Tetragonal HfCoPtSi2 from first principles

This crystal was modelled from HfCoNiSi2 (I-4m2; itself made from Co2HfSi2 by substitution) by replacing Ni by Pt.

Method
Structure relaxed by PBEsol in the program VASP. Relaxed separately: the machine-learned potential SevenNet-0.

Computing times, on virtual CPUs of a shared server
Method | k-points | One run
PBEsol (VASP) | 11×11×11 | 2.5 min on 1 CPU
r2SCAN (VASP) | 11×11×11 | 12 min on 2 CPUs
SevenNet-0 | n/a | under 1 s on 1 CPU
One run is the wall time to compute the 5-atom cell from scratch, at fixed geometry with those k-points, plus any analysis of its bands, orbitals and charges, which differs between methods.

The density of states is a broadened average over interpolated bands, and can be 20% or more from the value at the Fermi level itself. The properties listed below are for a state with no moment on Co.

Structure
The crystal is tetragonal (I-4m2). Its primitive cell in fractional coordinates:
a, b, c = 5.666, 5.666, 5.666 Å; α, β, γ = 141.06°, 141.06°, 56.25°
Si 0.387 0.387 0
Si 0.613 0.613 0
Co 0.25 0.75 0.5
Pt 0.75 0.25 0.5
Hf 0 0 0

Properties
Property | PBEsol | SevenNet-0
Formation energy (eV/atom) | −0.822 | −0.788
Volume per atom (Å³) | 14.26 | 14.78
Bulk modulus (GPa) | n/a | 218
Density of states at E_F (states/eV per atom) | 0.54 | n/a

It has no band gap in PBEsol.

Stability
At 0 K, SevenNet-0 finds no imaginary vibration in a supercell of 40 atoms.